Hexagonal Ti2MoS4Se2 from first principles

This crystal was derived from W2MoS4Se2 (P-6m2) by replacing W by Ti.

Our DFT code relaxed the cell in rVV10, with our DFT code's soft PAW datasets, plane waves to 420 eV, Gaussian smearing of 0.1 eV. A copy was also relaxed with the hybrid HSE06+D3(BJ) (our DFT code) and r2SCAN+D3(BJ) (our DFT code).

Computing times, on virtual CPUs of a shared AMD EPYC server
Method | k-points | One run
rVV10 (our DFT code) | 12×12×2 | 49 s on 1 CPU
r2SCAN+D3(BJ) (our DFT code) | 12×12×2 | 43 s on 1 CPU
MS0 (VASP) | 12×12×2 | not given
HSEsol (our DFT code) | 7×7×1 | 47 s on 2 CPUs
HSE06+D3(BJ) (our DFT code) | 11×11×2 | 48 s on 6 CPUs
PBEsol+DMFT (w2dynamics) | 12×12×2 | not given
One run is the wall time to compute the 9-atom cell from scratch, at fixed geometry with those k-points, plus any analysis of its bands, orbitals and charges, which differs between methods. DMFT's k-points and times are for primitive cells, which can have fewer atoms, and one run covers its bands and all the iterations of its loop.

A machine-learned potential finds that this structure, once disturbed, distorts and gains at least 10 meV per atom. The formation energy's elemental references include the S8 molecule. HSE06+D3(BJ) (our DFT code): In tests on layered crystals, this functional made a layer's own lattice about 1% too small, and put the layers about 3% too close. HSE06+D3(BJ) tends to make a metal's bands too wide and its moments too large, so a GGA is often nearer to measurement. The density of states is a broadened average over interpolated bands, and can be 20% or more from the value at the Fermi level itself. The geometry comes from the rVV10 functional, which tends to make lattice constants too large, by up to about 3%.

data_Ti2MoS4Se2
_symmetry_space_group_name_H-M 'P-6m2'
_symmetry_Int_Tables_number 187
_cell_length_a 3.366
_cell_length_b 3.366
_cell_length_c 18.869
_cell_angle_alpha 90
_cell_angle_beta 90
_cell_angle_gamma 120
loop_
_atom_site_label
_atom_site_fract_x
_atom_site_fract_y
_atom_site_fract_z
S1 0 0 0.2505
S2 0 0 0.4108
Se1 0.6667 0.3333 0.0891
Mo1 0 0 0
Ti1 0.6667 0.3333 0.3313

Method | Formation energy (eV/atom) | Volume per atom (Å³) | Density of states at E_F (states/eV per atom) | Highest phonon at Γ (cm⁻¹)
rVV10 | −1.054 | 20.57 | 0.49 | 377
HSE06+D3(BJ) | −1.193 | 18.81 | 0.16 | 448
r2SCAN+D3(BJ) | −1.194 | 20.06 | 0.39 | 410

It has no band gap in rVV10, and the states at the Fermi level are mainly Ti d. It has none in HSE06+D3(BJ) either. The tight-binding model GFN1-xTB has no result, as it relaxes the crystal to another structure. Dynamical mean-field theory (PBEsol+DMFT in w2dynamics; U = 3.7 eV and J = 0.57 eV on Ti d; a static U of 3 eV on S p and 3 eV on Se p) describes the paramagnet at 600 K. Such results depend on U and J, and some true Mott insulators stay metals. The paramagnet is a Fermi liquid. It has a mass enhancement of 1.1 and no large unscreened d moment.

At 0 K, rVV10 finds a vibration that is very soft or unstable.